Relaxed structures: TiCu

The crystal structure of TiCu was changed from P-6m2 to CsCl type or P4/nmm. The composition was held, and the atoms and the lattice relaxed within each structure's symmetry.

TiCu (P-6m2), unstable to distortion according to a learned potential, relaxed in AM05 (SIESTA):
{"group": "P-6m2", "cell": {"a": 2.647, "c": 4.508}, "sites": [["Cu", "1f", "2/3", "1/3", 0.5], ["Ti", "1a", 0, 0, 0]]}

TiCu (Pm-3m), spin-polarized, unstable to distortion according to a learned potential, relaxed in LDA (Quantum ESPRESSO):
{"group": "Pm-3m", "cell": {"a": 3.0}, "sites": [["Cu", "1b", 0.5, 0.5, 0.5], ["Ti", "1a", 0, 0, 0]]}

TiCu (Pm-3m), spin-polarized, unstable to distortion according to a learned potential, relaxed in AM05 (SIESTA) (doubtful):
{"group": "Pm-3m", "cell": {"a": 3.025}, "sites": [["Cu", "1b", 0.5, 0.5, 0.5], ["Ti", "1a", 0, 0, 0]]}

TiCu (P4/nmm), relaxed in AM05 (SIESTA):
{"group": "P4/nmm", "origin": 2, "cell": {"a": 3.064, "c": 5.858}, "sites": [["Cu", "2c", 0.25, 0.25, 0.8904], ["Ti", "2c", 0.25, 0.25, 0.3551]]}
